Monoclinic Ca2Zn2SeTe3 from first principles

Ca2Zn2SeTe3 was modelled from Mg2Zn2STe3 (Cm; itself made from ZnTe by substitution) by replacing S by Se, then replacing Mg by Ca.

Method
Structure relaxed by r2SCAN in our DFT code. Also run on that structure: the hybrid HSE06 (our DFT code). Relaxed separately: PBEsol (our DFT code).

Computing times, on virtual CPUs of a shared AMD EPYC server
Method | k-points | One run
r2SCAN (our DFT code) | 6×6×4 | 2.1 min on 1 CPU
PBEsol (our DFT code) | 6×6×4 | 77 s on 1 CPU
r2SCAN+D4 (our DFT code) | 6×6×4 | 66 s on 1 CPU
DD-r2SCANH (VASP) | 4×4×2 | not given
HSE06 (our DFT code) | 4×4×2 | 72 s on 2 CPUs
One run is the wall time to compute the 8-atom cell from scratch, at fixed geometry with those k-points, plus any analysis of its bands, orbitals and charges, which differs between methods. One run of DD-r2SCANH (VASP) leaves out the run for its permittivity. Semilocal runs correct the energies, forces and stresses of HSE06 (our DFT code) for a coarse k-mesh, and a single run's time leaves them out.

An atom moved by 1.1 Å as the cell relaxed, so its bonds may not be those that it was built with. Spin-orbit coupling is left out of the properties listed below, though the crystal holds Te. The HSE06 k-mesh is coarse, which can put its gap about 0.05 eV off.

Properties
Property | r2SCAN | HSE06 | PBEsol
Band gap (eV) | 1.36 | 1.78 | 0.96
Formation energy (eV/atom) | −1.163 | n/a | −0.956
Volume per atom (Å³) | 29.91 | n/a | 28.72
Bulk modulus (GPa) | n/a | n/a | 36
Harmonic-mean electron mass (m_e) | 0.272 | 0.247 | 0.232
Harmonic-mean hole mass (m_e) | 0.71 | 0.66 | 0.66

In r2SCAN the gap is indirect; the valence edge is mainly Te p.

Stability
At 0 K, r2SCAN finds no imaginary vibration at the zone centre, though the machine-learned potential PET-MAD-S 1.6 finds it unstable against strain.

Structure
{"space_group": "Cm (No. 8)", "abc_angstrom": [15.65, 4.289, 7.232], "angles": [90, 99.65, 90], "sites": [["Ca", "2a", 0.0764, 0, 0.2175], ["Ca", "2a", 0.8499, 0, 0.7394], ["Se", "2a", 0.9201, 0, 0.3875], ["Zn", "2a", 0.6384, 0, 0.8026], ["Zn", "2a", 0.365, 0, 0.2497], ["Te", "2a", 0.6743, 0, 0.4708], ["Te", "2a", 0.489, 0, 0.9149], ["Te", "2a", 0.2369, 0, 0.9676]]}